Relaxed structures: Hf6SnBi2

The Sn and Bi atoms of Hf6SnBi2 were arranged in different patterns on the sites that they share. All patterns used one cell of 18 atoms with 6 of these sites, and the atoms and the lattice relaxed.

Hf6SnBi2 (P-6), relaxed in r2SCAN:
{"group": "P-6", "cell": {"a": 7.705, "c": 3.992}, "sites": [["Bi", "1c", "1/3", "2/3", 0], ["Bi", "1f", "2/3", "1/3", 0.5], ["Hf", "3j", 0.3243, 0.0684, 0], ["Hf", "3k", 0.0739, 0.6722, 0.5], ["Sn", "1b", 0, 0, 0.5]]}

Hf6SnBi2 (P-6), relaxed in PBEsol:
{"group": "P-6", "cell": {"a": 7.711, "c": 3.896}, "sites": [["Bi", "1c", "1/3", "2/3", 0], ["Bi", "1f", "2/3", "1/3", 0.5], ["Hf", "3j", 0.3234, 0.2559, 0], ["Hf", "3k", 0.0707, 0.3981, 0.5], ["Sn", "1b", 0, 0, 0.5]]}
